Relaxed structures: La4Ir3Cu

In La4Ir3Cu, every Ir atom was replaced by Zn, Ru or Au. Each began in the structure of La4Ir3Cu, and the atoms and the lattice relaxed within its symmetry.

La4Ir3Cu (Pmm2), relaxed in PBEsol (VASP):
{"group": "Pmm2", "cell": {"a": 3.957, "b": 4.336, "c": 10.844}, "sites": [["Cu", "1d", 0.5, 0.5, 0.0685], ["Ir", "1a", 0, 0, 0.7329], ["Ir", "1b", 0, 0.5, 0.5482], ["Ir", "1c", 0.5, 0, 0.2101], ["La", "1a", 0, 0, 0.9999], ["La", "1b", 0, 0.5, 0.2825], ["La", "1c", 0.5, 0, 0.4987], ["La", "1d", 0.5, 0.5, 0.7682]]}

La4Zn3Cu (Pmm2), relaxed in PBEsol (VASP):
{"group": "Pmm2", "cell": {"a": 3.685, "b": 4.486, "c": 11.952}, "sites": [["Cu", "1d", 0.5, 0.5, 0.0801], ["La", "1a", 0, 0, 0.9889], ["La", "1b", 0, 0.5, 0.2867], ["La", "1c", 0.5, 0, 0.4824], ["La", "1d", 0.5, 0.5, 0.7964], ["Zn", "1a", 0, 0, 0.6995], ["Zn", "1b", 0, 0.5, 0.5788], ["Zn", "1c", 0.5, 0, 0.1961]]}

La4Ru3Cu (Pmm2), relaxed in PBEsol (VASP):
{"group": "Pmm2", "cell": {"a": 4.263, "b": 4.463, "c": 9.548}, "sites": [["Cu", "1d", 0.5, 0.5, 0.0813], ["La", "1a", 0, 0, 0.986], ["La", "1b", 0, 0.5, 0.2974], ["La", "1c", 0.5, 0, 0.4733], ["La", "1d", 0.5, 0.5, 0.7682], ["Ru", "1a", 0, 0, 0.7371], ["Ru", "1b", 0, 0.5, 0.5539], ["Ru", "1c", 0.5, 0, 0.2118]]}

La4Au3Cu (Pmm2), relaxed in PBEsol (VASP):
{"group": "Pmm2", "cell": {"a": 3.935, "b": 4.696, "c": 11.252}, "sites": [["Au", "1a", 0, 0, 0.7233], ["Au", "1b", 0, 0.5, 0.553], ["Au", "1c", 0.5, 0, 0.2147], ["Cu", "1d", 0.5, 0.5, 0.0631], ["La", "1a", 0, 0, 0.0025], ["La", "1b", 0, 0.5, 0.2713], ["La", "1c", 0.5, 0, 0.5009], ["La", "1d", 0.5, 0.5, 0.7802]]}

La4Au3Cu (Pmm2), held on the lattice of La4Ir3Cu, relaxed in r2SCAN (VASP):
{"group": "Pmm2", "cell": {"a": 4.015, "b": 4.361, "c": 11.065}, "sites": [["Au", "1a", 0, 0, 0.7249], ["Au", "1b", 0, 0.5, 0.5499], ["Au", "1c", 0.5, 0, 0.2153], ["Cu", "1d", 0.5, 0.5, 0.0611], ["La", "1a", 0, 0, 0.0007], ["La", "1b", 0, 0.5, 0.2712], ["La", "1c", 0.5, 0, 0.4991], ["La", "1d", 0.5, 0.5, 0.7868]]}

La4Au3Cu (Pmm2), held on the lattice of La4Ir3Cu, relaxed in PBEsol (VASP):
{"group": "Pmm2", "cell": {"a": 3.957, "b": 4.336, "c": 10.844}, "sites": [["Au", "1a", 0, 0, 0.7211], ["Au", "1b", 0, 0.5, 0.5515], ["Au", "1c", 0.5, 0, 0.2135], ["Cu", "1d", 0.5, 0.5, 0.0641], ["La", "1a", 0, 0, 0.9965], ["La", "1b", 0, 0.5, 0.2723], ["La", "1c", 0.5, 0, 0.4977], ["La", "1d", 0.5, 0.5, 0.7922]]}
